Computed properties of ZrTiGe2 (Amm2)

This crystal was modelled from HfTiGe2 (Pmm2; itself made from TiSi by substitution) by replacing Hf by Zr.

How was it computed?
LDA: plane-wave DFT (GPAW), gave the structure
PET-MAD-S 1.6: machine-learned potential, relaxed for itself
PBEsol: plane-wave DFT (VASP), relaxed for itself

Computing times, on virtual CPUs of a shared server
Method | k-points | One run
LDA (GPAW) | 5×12×12 | 2.2 min on 2 CPUs
PBEsol (VASP) | 5×12×12 | not given
r2SCAN (VASP) | 5×12×12 | not given
PET-MAD-S 1.6 | n/a | under 1 s on 1 CPU
One run is the wall time to compute the 4-atom cell from scratch, at fixed geometry with those k-points, plus any analysis of its bands, orbitals and charges, which differs between methods.

The density of states is a broadened average over interpolated bands, and can be 20% or more from the value at the Fermi level itself. The Fermi velocity is from interpolated bands, which at times puts it 10 to 20% too low.

Where are the atoms?
The crystal is orthorhombic (Amm2). Its primitive cell in POSCAR format:
ZrTiGe2
1.0
0 -7.4342 0
1.8892 0 2.3699
-1.8892 0 2.3699
Ti Ge Zr
1 2 1
Direct
0 0.086 0.086
0.2359 0.5507 0.5507
0.7641 0.5507 0.5507
0.5 0.0157 0.0157

What is known of its stability?
At 0 K, PET-MAD-S 1.6 finds a vibration that is very soft or unstable.

What does the calculation predict?
Property | LDA | PET-MAD-S 1.6 | PBEsol
Formation energy (eV/atom) | −0.613 | −0.529 | −0.594
Volume per atom (Å³) | 16.64 | 17.53 | 17.15
Bulk modulus (GPa) | n/a | 108 | n/a
Density of states at E_F (states/eV per atom) | 0.42 | n/a | 0.44
Mean Fermi velocity (10⁵ m/s) | 3.6 | n/a | 3.5

It has no band gap in LDA, and the states at the Fermi level are mainly Ti d and Zr d.